Relaxed structures: InAs

The outermost plane of As on both faces of a (001) film of InAs was replaced by N, P or Bi. The film has 10 atoms in its cell. They relaxed, at the in-plane lattice that an earlier step gave it.

A (001) film of InAs, about 14 Å thick, relaxed in PBE (VASP):
10
Lattice="4.0583 0 0 0 4.0583 0 0 0 24.5015" pbc="T T F"
As 0 0 6.402
In 2.029 2.029 6.605
In 0 0 9.258
As 2.029 2.029 9.48
As 0 0 12.251
In 2.029 2.029 12.251
As 2.029 2.029 15.022
In 0 0 15.243
In 2.029 2.029 17.896
As 0 0 18.1

A (001) film of InAs, about 14 Å thick, with N for the outermost As, relaxed in PBE (VASP):
10
Lattice="4.0583 0 0 0 4.0583 0 0 0 24.6653" pbc="T T F"
In 2.029 2.029 6.823
N 0 0 6.944
In 0 0 9.142
As 2.029 2.029 9.612
As 0 0 12.333
In 2.029 2.029 12.333
As 2.029 2.029 15.053
In 0 0 15.523
N 0 0 17.722
In 2.029 2.029 17.842

A (001) film of InAs, about 14 Å thick, with P for the outermost As, relaxed in PBE (VASP):
10
Lattice="4.0583 0 0 0 4.0583 0 0 0 24.6653" pbc="T T F"
P 0 0 6.634
In 2.029 2.029 6.704
In 0 0 9.323
As 2.029 2.029 9.563
As 0 0 12.333
In 2.029 2.029 12.333
As 2.029 2.029 15.102
In 0 0 15.342
P 0 0 18.032
In 2.029 2.029 17.961

A (001) film of InAs, about 14 Å thick, with Bi for the outermost As, relaxed in PBE (VASP):
10
Lattice="4.0583 0 0 0 4.0583 0 0 0 24.6653" pbc="T T F"
Bi 0 0 5.255
In 2.029 2.029 6.557
As 2.029 2.029 9.25
In 0 0 9.461
As 0 0 12.333
In 2.029 2.029 12.333
In 0 0 15.204
As 2.029 2.029 15.415
In 2.029 2.029 18.108
Bi 0 0 19.41
